Relaxed structures: HfN

One point defect at a time was put into HfN: N vacancy; N interstitial. The perfect cell has 36 atoms. Its lattice was held, and the atoms relaxed.

A neutral N vacancy in HfN (P63/mmc), 36-atom cell, relaxed in PBEsol (VASP):
{"group": "R-3m", "cell": {"a": 9.359, "c": 16.138}, "sites": [["Hf", "18h", 0.1077, 0.5539, 0.5829], ["Hf", "18h", 0.1103, 0.5551, 0.2507], ["Hf", "18h", 0.1109, 0.5554, 0.9158], ["N", "3b", 0, 0, 0.5], ["N", "6c", 0, 0, 0.1623], ["N", "6c", 0, 0, 0.3326], ["N", "18f", 0, 0.3354, 0], ["N", "18g", 0, 0.333, 0.5]]}

A neutral N interstitial in HfN (P63/mmc), 36-atom cell, relaxed in PBEsol (VASP):
{"group": "C2/m", "cell": {"a": 12.039, "b": 9.359, "c": 7.624, "beta": 108.2}, "sites": [["Hf", "4i", 0.03, 0, 0.3044], ["Hf", "4i", 0.1382, 0.5, 0.0262], ["Hf", "4i", 0.1882, 0.5, 0.6363], ["Hf", "8j", 0.0331, 0.3199, 0.2913], ["Hf", "8j", 0.1406, 0.1646, 0.028], ["Hf", "8j", 0.1949, 0.1651, 0.6403], ["N", "2a", 0, 0, 0], ["N", "4g", 0, 0.3328, 0], ["N", "4h", 0, 0.1592, 0.5], ["N", "4h", 0, 0.4278, 0.5], ["N", "4i", 0.1636, 0.5, 0.3333], ["N", "4i", 0.1668, 0, 0.8335], ["N", "8j", 0.1655, 0.3309, 0.8351], ["N", "8j", 0.1718, 0.1622, 0.336]]}
